Computed properties of Ba2FePbF6 (P4/mmm)

Ba2FePbF6 was built from Ba2FePbO6 (P4/mmm) by replacing O by F.

VASP relaxed the cell in PBEsol, with PBE PAW potentials (F, Fe, Ba_sv_GW, Pb_d), a 520 eV cutoff, Gaussian smearing of 0.1 eV. That geometry also served for the hybrid HSE06 (VASP).

Computing times, on virtual CPUs of a shared Intel Xeon server
Method | k-points | One run
PBEsol (VASP) | 8×8×4 | not given
HSE06 (VASP) | 4×4×2 | not given
PBEsol+DMFT (w2dynamics) | 8×8×4 | 9.9 min on 8 CPUs
One run is the wall time to compute the 10-atom cell from scratch, at fixed geometry with those k-points, plus any analysis of its bands, orbitals and charges, which differs between methods. DMFT's k-points and times are for primitive cells, which can have fewer atoms, and one run covers its bands and all the iterations of its loop.

A machine-learned potential finds that this structure, once disturbed, distorts and gains at least 468 meV per atom. The density of states is a broadened average over interpolated bands, and can be 20% or more from the value at the Fermi level itself. The spins were started parallel, and another order may lie lower.

Property | PBEsol | HSE06
Formation energy (eV/atom) | −2.247 | n/a
Spin moment per atom (μB) | 0.25 | 0.42
Volume per atom (Å³) | 18.99 | n/a
Density of states at E_F (states/eV per atom) | 0.88 | n/a

It has no band gap in PBEsol, and the states at the Fermi level are mainly Fe d. The machine-learned potential MACE-MPA-0 has no result, as it relaxes the crystal to another structure. Dynamical mean-field theory (PBEsol+DMFT in w2dynamics; U = 7.2 eV and J = 0.82 eV on Fe d; a static U of 12 eV on F p) describes the paramagnet at 600 K. Such results depend on U and J, and some true Mott insulators stay metals. The paramagnet is a metal whose carriers scatter off the localised d electrons of Fe, so no mass enhancement is given. It has unscreened d moments of up to 2.9 μB.

The crystal is tetragonal (P4/mmm). Its primitive cell in extended XYZ format, in Å:
10
Lattice="4.6343 0 0 0 4.6343 0 0 0 8.84" pbc="T T T"
F 0 2.317 4.42
F 2.317 0 4.42
F 0 2.317 0
F 2.317 0 0
F 2.317 2.317 2.471
F 2.317 2.317 6.369
Fe 2.317 2.317 4.42
Ba 0 0 2.557
Ba 0 0 6.283
Pb 2.317 2.317 0